Orthorhombic Hf2VGe6 from first principles

Hf2VGe6 was built from Hf2WGe6 (C222; itself made from Ti2WSi6 by substitution) by replacing W by V.

The geometry is from PBEsol (Quantum ESPRESSO, 80 Ry cutoff) under symmetry constraints. Values from the machine-learned potential SevenNet-0 follow a separate relaxation.

Computing times, on virtual CPUs of a shared server
Method | k-points | One run
PBEsol (Quantum ESPRESSO) | 7×7×4 | 3.3 min on 8 CPUs
r2SCAN (VASP) | 7×7×4 | not given
SevenNet-0 | n/a | under 1 s on 1 CPU
One run is the wall time to compute the 9-atom cell from scratch, at fixed geometry with those k-points, plus any analysis of its bands, orbitals and charges, which differs between methods.

The density of states is a broadened average over interpolated bands, and can be 20% or more from the value at the Fermi level itself.

The crystal is orthorhombic, C222 (No. 21), with a = 4.959 Å, b = 8.683 Å, c = 6.823 Å. Its sites are Ge 4g (0, 0.168, 0), 8l (0.249, 0.079, 0.677); Hf 4k (1/4, 1/4, 0.337); V 2b (0, 1/2, 0).

Formation energy (eV/atom): PBEsol gives −0.417, SevenNet-0 gives −0.370
Volume per atom (Å³): PBEsol gives 16.32, SevenNet-0 gives 16.82
Bulk modulus (GPa): SevenNet-0 gives 114
Density of states at E_F (states/eV per atom): PBEsol gives 0.35

It has no band gap in PBEsol, and the states at the Fermi level are mainly V d, Hf d and Ge p.

At 0 K, SevenNet-0 finds no imaginary vibration in a supercell of 72 atoms.